Relaxed structures: LaYS3

In LaYS3, every S atom was replaced by Se or Te. Each began in the structure of LaYS3, and the atoms and the lattice relaxed within its symmetry.

LaYSe3 (P3m1), held on the lattice of LaYS3, relaxed in PBEsol (VASP):
{"group": "P3m1", "cell": {"a": 4.49, "c": 6.871}, "sites": [["La", "1c", "2/3", "1/3", 0.2156], ["Se", "1a", 0, 0, 0.367], ["Se", "1b", "1/3", "2/3", 0.9908], ["Se", "1c", "2/3", "1/3", 0.6592], ["Y", "1a", 0, 0, 0.7673]]}
